Hexagonal NbRuAl from first principles

This crystal was modelled from NbRuGe (P-6m2) by replacing Ge by Al.

Our DFT code relaxed the cell in r2SCAN, with our DFT code's soft PAW datasets, plane waves to 500 eV, Gaussian smearing of 0.1 eV. That geometry also served for RPA@r2SCAN (VASP). A copy was also relaxed with the hybrid HSE06 (our DFT code) and PBEsol (our DFT code).

Computing times, on virtual CPUs of a shared AMD EPYC server
Method | k-points | One run
r2SCAN (our DFT code) | 10×10×13 | 28 s on 1 CPU
PBEsol (our DFT code) | 10×10×13 | 18 s on 1 CPU
rMS-RPBEl (VASP) | 10×10×13 | not given
SCAN (VASP) | 10×10×13 | not given
HSE06 (our DFT code) | 8×8×11 | 48 s on 2 CPUs
RPA@r2SCAN (VASP) | n/a | not given
One run is the wall time to compute the 3-atom cell from scratch, at fixed geometry with those k-points, plus any analysis of its bands, orbitals and charges, which differs between methods. The RPA's time for a cell covers about twenty starts of its program, on the primitive cell and several k-meshes, which count as one run.

A machine-learned potential finds that this structure, once disturbed, distorts and gains at least 46 meV per atom. The RPA's numerical error is about 5 meV per atom in a crystal with a clear gap and 15 in one without, or at times three times that, so it doesn't resolve smaller differences. HSE06 tends to make a metal's bands too wide and its moments too large, so a GGA is often nearer to measurement. The density of states is a broadened average over interpolated bands, and can be 20% or more from the value at the Fermi level itself.

Formation energy (eV/atom): r2SCAN gives −0.321, HSE06 gives −0.379, PBEsol gives −0.269, RPA@r2SCAN gives −0.284
Volume per atom (Å³): r2SCAN gives 15.54, HSE06 gives 15.35, PBEsol gives 15.29
Bulk modulus (GPa): PBEsol gives 202
Density of states at E_F (states/eV per atom): r2SCAN gives 0.82, HSE06 gives 0.62, PBEsol gives 0.89
Shear modulus (GPa): PBEsol gives 30
Highest phonon at Γ (cm⁻¹): r2SCAN gives 364, PBEsol gives 367

It has no band gap in r2SCAN, and the states at the Fermi level are mainly Nb d and Ru d. It has none in HSE06 either.

At 0 K, r2SCAN finds it unstable, with imaginary vibration at the zone centre (down to 115i cm⁻¹).

data_NbRuAl
_symmetry_space_group_name_H-M 'P-6m2'
_symmetry_Int_Tables_number 187
_cell_length_a 4.312
_cell_length_b 4.312
_cell_length_c 2.895
_cell_angle_alpha 90
_cell_angle_beta 90
_cell_angle_gamma 120
loop_
_atom_site_label
_atom_site_fract_x
_atom_site_fract_y
_atom_site_fract_z
Al1 0.6667 0.3333 0.5
Nb1 0 0 0
Ru1 0.3333 0.6667 0.5